Relaxed structures: Hf2SSe2Te

One point defect at a time was put into Hf2SSe2Te: Se-on-Te antisite; Hf vacancy (next to 3 Se and 3 Te); S-on-Hf antisite (next to 3 Se and 3 Te). The perfect cell has 24 atoms. Its lattice was held, and the atoms relaxed.

A neutral Se-on-Te antisite in Hf2SSe2Te (P3m1), 24-atom cell, relaxed in r2SCAN+D3(BJ) (VASP):
{"group": "P3m1", "cell": {"a": 7.52, "c": 12.57}, "sites": [["Hf", "1c", "2/3", "1/3", 0.5152], ["Hf", "1c", "2/3", "1/3", 0.9878], ["Hf", "3d", 0.1646, 0.3292, 0.5142], ["Hf", "3d", 0.1667, 0.3333, 0.9865], ["S", "1a", 0, 0, 0.8793], ["S", "3d", 0.5004, 0.0007, 0.88], ["Se", "1a", 0, 0, 0.3898], ["Se", "1b", "1/3", "2/3", 0.1112], ["Se", "1b", "1/3", "2/3", 0.6334], ["Se", "3d", 0.3321, 0.1661, 0.1121], ["Se", "3d", 0.3351, 0.1675, 0.6355], ["Te", "3d", 0.0007, 0.5003, 0.3663]]}

A neutral Se-on-Te antisite in Hf2SSe2Te (P3m1), 24-atom cell, relaxed in PBE+D3(BJ) (VASP):
{"group": "P3m1", "cell": {"a": 7.415, "c": 12.363}, "sites": [["Hf", "1c", "2/3", "1/3", 0.5149], ["Hf", "1c", "2/3", "1/3", 0.9887], ["Hf", "3d", 0.1645, 0.3291, 0.5135], ["Hf", "3d", 0.1667, 0.3333, 0.9869], ["S", "1a", 0, 0, 0.875], ["S", "3d", 0.5005, 0.0009, 0.876], ["Se", "1a", 0, 0, 0.3826], ["Se", "1b", "1/3", "2/3", 0.1173], ["Se", "1b", "1/3", "2/3", 0.6378], ["Se", "3d", 0.3318, 0.1659, 0.1183], ["Se", "3d", 0.3346, 0.1673, 0.6403], ["Te", "3d", 0.0006, 0.5003, 0.3597]]}

A neutral Hf vacancy (next to 3 Se and 3 Te) in Hf2SSe2Te (P3m1), 24-atom cell, relaxed in r2SCAN+D3(BJ) (VASP):
{"group": "P3m1", "cell": {"a": 7.52, "c": 12.57}, "sites": [["Hf", "1a", 0, 0, 0.983], ["Hf", "3d", 0.0009, 0.5005, 0.9803], ["Hf", "3d", 0.0107, 0.5054, 0.5375], ["S", "1b", "1/3", "2/3", 0.8739], ["S", "3d", 0.3313, 0.1656, 0.8756], ["Se", "1c", "2/3", "1/3", 0.1029], ["Se", "1c", "2/3", "1/3", 0.6469], ["Se", "3d", 0.1572, 0.3145, 0.6331], ["Se", "3d", 0.1673, 0.3347, 0.1073], ["Te", "1b", "1/3", "2/3", 0.376], ["Te", "3d", 0.3975, 0.1988, 0.3663]]}

A neutral Hf vacancy (next to 3 Se and 3 Te) in Hf2SSe2Te (P3m1), 24-atom cell, relaxed in PBE+D3(BJ) (VASP):
{"group": "P3m1", "cell": {"a": 7.415, "c": 12.363}, "sites": [["Hf", "1a", 0, 0, 0.9848], ["Hf", "3d", 0.001, 0.5005, 0.9808], ["Hf", "3d", 0.0095, 0.5047, 0.5359], ["S", "1b", "1/3", "2/3", 0.8695], ["S", "3d", 0.3304, 0.1652, 0.872], ["Se", "1c", "2/3", "1/3", 0.1083], ["Se", "1c", "2/3", "1/3", 0.6515], ["Se", "3d", 0.1556, 0.3111, 0.6366], ["Se", "3d", 0.1676, 0.3353, 0.1138], ["Te", "1b", "1/3", "2/3", 0.3685], ["Te", "3d", 0.3872, 0.1936, 0.3611]]}

A neutral S-on-Hf antisite (next to 3 Se and 3 Te) in Hf2SSe2Te (P3m1), 24-atom cell, relaxed in r2SCAN+D3(BJ) (VASP):
{"group": "P3m1", "cell": {"a": 7.52, "c": 12.57}, "sites": [["Hf", "1a", 0, 0, 0.9864], ["Hf", "3d", 0.001, 0.5005, 0.9864], ["Hf", "3d", 0.0104, 0.5052, 0.5339], ["S", "1a", 0, 0, 0.449], ["S", "1b", "1/3", "2/3", 0.8797], ["S", "3d", 0.3335, 0.1668, 0.8805], ["Se", "1c", "2/3", "1/3", 0.1119], ["Se", "1c", "2/3", "1/3", 0.6443], ["Se", "3d", 0.1612, 0.3225, 0.6363], ["Se", "3d", 0.1667, 0.3335, 0.1118], ["Te", "1b", "1/3", "2/3", 0.3772], ["Te", "3d", 0.3534, 0.1767, 0.3682]]}

A neutral S-on-Hf antisite (next to 3 Se and 3 Te) in Hf2SSe2Te (P3m1), 24-atom cell, relaxed in PBE+D3(BJ) (VASP):
{"group": "P3m1", "cell": {"a": 7.415, "c": 12.363}, "sites": [["Hf", "1a", 0, 0, 0.9877], ["Hf", "3d", 0.0013, 0.5007, 0.9874], ["Hf", "3d", 0.0081, 0.504, 0.5323], ["S", "1a", 0, 0, 0.4502], ["S", "1b", "1/3", "2/3", 0.8753], ["S", "3d", 0.3333, 0.1666, 0.877], ["Se", "1c", "2/3", "1/3", 0.1184], ["Se", "1c", "2/3", "1/3", 0.6499], ["Se", "3d", 0.1584, 0.3169, 0.6385], ["Se", "3d", 0.1668, 0.3337, 0.1185], ["Te", "1b", "1/3", "2/3", 0.3707], ["Te", "3d", 0.3554, 0.1777, 0.3623]]}
